Relaxed structures: IrAl3

Films of IrAl3 with (001) faces were cut to different thicknesses. Each has the bulk's composition, and bare surfaces. The in-plane lattice was held at the bulk's, and all atoms relaxed.

The (001) surface of IrAl3 (Cmcm), 4.2 Å film, relaxed in r2SCAN (VASP):
4
Lattice="4.9665 0.0064 0 -0.903 2.8491 0 0 0 16.6714" pbc="T T F"
Al 3.222 1.021 6.512
Al 0.466 0.148 8.336
Ir 1.948 2.185 8.336
Al 3.222 1.021 10.159

The (001) surface of IrAl3 (Cmcm), 4.2 Å film, relaxed in PBEsol (VASP):
4
Lattice="4.9617 0 0 -0.9058 2.858 0 0 0 16.6714" pbc="T T F"
Al 3.206 1.016 6.5
Al 0.472 0.15 8.336
Ir 1.959 2.193 8.336
Al 3.206 1.016 10.171

The (001) surface of IrAl3 (Cmcm), 8.4 Å film, relaxed in r2SCAN (VASP):
8
Lattice="4.9665 0.0064 0 -0.903 2.8491 0 0 0 20.8895" pbc="T T F"
Al 3.197 1.013 6.543
Al 0.41 0.13 8.252
Ir 1.917 2.175 8.379
Al 3.318 1.052 10.183
Al 0.745 1.804 10.707
Ir 2.146 0.68 12.51
Al 3.654 2.726 12.637
Al 0.866 1.842 14.346

The (001) surface of IrAl3 (Cmcm), 8.4 Å film, relaxed in PBEsol (VASP):
8
Lattice="4.9617 0 0 -0.9058 2.858 0 0 0 20.8895" pbc="T T F"
Al 3.182 1.009 6.546
Al 0.412 0.131 8.226
Ir 1.915 2.18 8.387
Al 3.315 1.051 10.184
Al 0.741 1.807 10.705
Ir 2.141 0.678 12.503
Al 3.644 2.727 12.663
Al 0.874 1.849 14.344

The (001) surface of IrAl3 (Cmcm), 16.9 Å film, relaxed in r2SCAN (VASP):
16
Lattice="4.9665 0.0064 0 -0.903 2.8491 0 0 0 29.3257" pbc="T T F"
Al 3.149 0.998 6.531
Al 0.392 0.124 8.314
Ir 1.904 2.171 8.388
Al 3.315 1.051 10.193
Al 0.756 1.807 10.728
Ir 2.162 0.685 12.559
Al 3.721 2.747 12.577
Al 0.764 1.81 14.391
Al 3.3 1.046 14.935
Al 0.343 0.109 16.748
Ir 1.902 2.17 16.766
Al 3.308 1.048 18.597
Al 0.748 1.805 19.133
Ir 2.159 0.684 20.938
Al 3.672 2.731 21.011
Al 0.915 1.858 22.795

The (001) surface of IrAl3 (Cmcm), 16.9 Å film, relaxed in PBEsol (VASP):
16
Lattice="4.9617 0 0 -0.9058 2.858 0 0 0 29.3257" pbc="T T F"
Al 3.138 0.994 6.525
Al 0.394 0.125 8.275
Ir 1.902 2.175 8.387
Al 3.313 1.05 10.186
Al 0.755 1.812 10.722
Ir 2.151 0.682 12.556
Al 3.704 2.746 12.572
Al 0.762 1.814 14.39
Al 3.294 1.044 14.936
Al 0.352 0.112 16.753
Ir 1.905 2.176 16.769
Al 3.301 1.046 18.604
Al 0.743 1.808 19.14
Ir 2.154 0.683 20.938
Al 3.662 2.733 21.05
Al 0.918 1.863 22.8
